Relaxed structures: In2ClI

A uniaxial stress strained In2ClI along [010]. Positive strain is tensile. Indices refer to the conventional cell of the ordered crystal (Amm2). The atoms and the rest of the lattice relaxed, so that the only stress is the imposed one.

In2ClI (Amm2), -1.5% uniaxial strain along [010], relaxed in rev-vdW-DF2 (VASP):
{"group": "Amm2", "cell": {"a": 4.733, "b": 4.608, "c": 12.332}, "sites": [["Cl", "2b", 0.5, 0, 0.8456], ["I", "2a", 0, 0, 0.1407], ["In", "2a", 0, 0, 0.3995], ["In", "2b", 0.5, 0, 0.6141]]}

In2ClI (Amm2), -1.5% uniaxial strain along [010], relaxed in LDA (CP2K):
{"group": "Amm2", "cell": {"a": 4.528, "b": 4.506, "c": 11.884}, "sites": [["Cl", "2b", 0.5, 0, 0.8452], ["I", "2a", 0, 0, 0.143], ["In", "2a", 0, 0, 0.4035], ["In", "2b", 0.5, 0, 0.6083]]}

In2ClI (Amm2), -0.75% uniaxial strain along [010], relaxed in rev-vdW-DF2 (VASP):
{"group": "Amm2", "cell": {"a": 4.709, "b": 4.643, "c": 12.319}, "sites": [["Cl", "2b", 0.5, 0, 0.8458], ["I", "2a", 0, 0, 0.1402], ["In", "2a", 0, 0, 0.3994], ["In", "2b", 0.5, 0, 0.6146]]}

In2ClI (Amm2), -0.75% uniaxial strain along [010], relaxed in LDA (CP2K):
{"group": "Amm2", "cell": {"a": 4.509, "b": 4.54, "c": 11.862}, "sites": [["Cl", "2b", 0.5, 0, 0.1547], ["I", "2a", 0, 0, 0.8577], ["In", "2a", 0, 0, 0.5966], ["In", "2b", 0.5, 0, 0.391]]}

In2ClI (Amm2), +0.75% uniaxial strain along [010], relaxed in rev-vdW-DF2 (VASP):
{"group": "Amm2", "cell": {"a": 4.665, "b": 4.713, "c": 12.289}, "sites": [["Cl", "2b", 0.5, 0, 0.1539], ["I", "2a", 0, 0, 0.8608], ["In", "2a", 0, 0, 0.6008], ["In", "2b", 0.5, 0, 0.3845]]}

In2ClI (Amm2), +0.75% uniaxial strain along [010], relaxed in LDA (CP2K):
{"group": "Amm2", "cell": {"a": 4.471, "b": 4.609, "c": 11.824}, "sites": [["Cl", "2b", 0.5, 0, 0.1542], ["I", "2a", 0, 0, 0.8592], ["In", "2a", 0, 0, 0.5969], ["In", "2b", 0.5, 0, 0.3897]]}

In2ClI (Amm2), +1.5% uniaxial strain along [010], relaxed in rev-vdW-DF2 (VASP):
{"group": "Amm2", "cell": {"a": 4.644, "b": 4.748, "c": 12.275}, "sites": [["Cl", "2b", 0.5, 0, 0.1537], ["I", "2a", 0, 0, 0.8614], ["In", "2a", 0, 0, 0.6009], ["In", "2b", 0.5, 0, 0.384]]}

In2ClI (Amm2), +1.5% uniaxial strain along [010], relaxed in LDA (CP2K):
{"group": "Amm2", "cell": {"a": 4.452, "b": 4.643, "c": 11.807}, "sites": [["Cl", "2b", 0.5, 0, 0.154], ["I", "2a", 0, 0, 0.8599], ["In", "2a", 0, 0, 0.597], ["In", "2b", 0.5, 0, 0.389]]}

In2ClI (Amm2), +1.5% uniaxial strain along [010], other dimensions held, relaxed in rev-vdW-DF2 (VASP):
{"group": "Amm2", "cell": {"a": 4.686, "b": 4.748, "c": 12.303}, "sites": [["Cl", "2b", 0.5, 0, 0.1538], ["I", "2a", 0, 0, 0.8617], ["In", "2a", 0, 0, 0.6012], ["In", "2b", 0.5, 0, 0.3832]]}

In2ClI (Amm2), +1.5% uniaxial strain along [010], other dimensions held, relaxed in LDA (CP2K):
{"group": "Amm2", "cell": {"a": 4.49, "b": 4.643, "c": 11.843}, "sites": [["Cl", "2b", 0.5, 0, 0.1544], ["I", "2a", 0, 0, 0.8601], ["In", "2a", 0, 0, 0.5971], ["In", "2b", 0.5, 0, 0.3884]]}
